Monoclinic Be3CuSe2Te2 from first principles

Be3CuSe2Te2 was modelled from Be2SeTe (I-42d) by replacing 25% of the Be by Cu in an ordered pattern.

We optimised the atoms and lattice with plane-wave r2SCAN in VASP, keeping the symmetry. For comparison we relaxed it with PBEsol (VASP) and the machine-learned potential PET-MAD-S 1.6.

Computing times, on virtual CPUs of a shared Intel Xeon server
Method | k-points | One run
r2SCAN (VASP) | 9×9×9 | 5.8 min on 16 CPUs
PBEsol (VASP) | 9×9×9 | 4.3 min on 4 CPUs
MGGAC (VASP) | 9×9×9 | 9.6 min on 8 CPUs
PET-MAD-S 1.6 | n/a | under 1 s on 1 CPU
One run is the wall time to compute the 8-atom cell from scratch, at fixed geometry with those k-points, plus any analysis of its bands, orbitals and charges, which differs between methods.

Optical values are for the mean permittivity over polarisations, from direct transitions, broadened by 0.1 eV or more, and lack excitons, local fields and phonons. They have a k-mesh of their own (14×14×14), which can leave them a few per cent off. Free electrons have Gaussian fillings of 0.2 eV here, and an assumed damping of 0.1 eV. In tests on transparent crystals, the index at 589 nm was typically 11% too high in PBEsol and 6% too high in r2SCAN. In tests on known metals, the reflectance of orange or red light was typically 5 points off, but up to 30 in coloured ones such as copper and gold. In tests on known crystals, the index and extinction at 193 nm were typically 0.1 off, and at times 0.6. The density of states is a broadened average over interpolated bands, and can be 20% or more from the value at the Fermi level itself.

The crystal is monoclinic (C2). Its primitive cell in POSCAR format:
Be3CuSe2Te2
1.0
-2.771 2.7373 5.5607
2.6479 -2.7373 5.4978
2.771 2.7373 -5.5607
Cu Be Se Te
1 3 2 2
Direct
0.591 0.625 0.466
0.3729 0.8479 0.9699
0.1557 0.125 0.5307
0.8719 0.4021 0.025
0.2355 0.7546 0.5028
0.4982 0.4954 0.9808
0.7608 0.243 0.507
0.014 0.007 0.0178

Property | r2SCAN | PBEsol | PET-MAD-S 1.6
Formation energy (eV/atom) | −0.492 | −0.384 | −0.512
Volume per atom (Å³) | 20.50 | 20.00 | 20.49
Reflectance at 589 nm (%) | 13.7 | 15.9 | n/a
Refractive index at 589 nm | 2.10 | 2.28 | n/a
Extinction coefficient at 193 nm | 2.33 | 2.52 | n/a
Bulk modulus (GPa) | n/a | n/a | 61
Density of states within 0.4 eV of E_F (states/eV per atom) | 0.46 | 0.45 | n/a

It has no band gap in r2SCAN, and the states at the Fermi level are mainly Te p and Cu d. The hybrid HSE06 in the program VASP has no result, as it failed a test of convergence.

At 0 K, PET-MAD-S 1.6 finds no imaginary vibration in a supercell of 64 atoms. Its r2SCAN energy of mixing from Be2SeTe and Cu2SeTe in the I-42d structure is +47 meV/atom.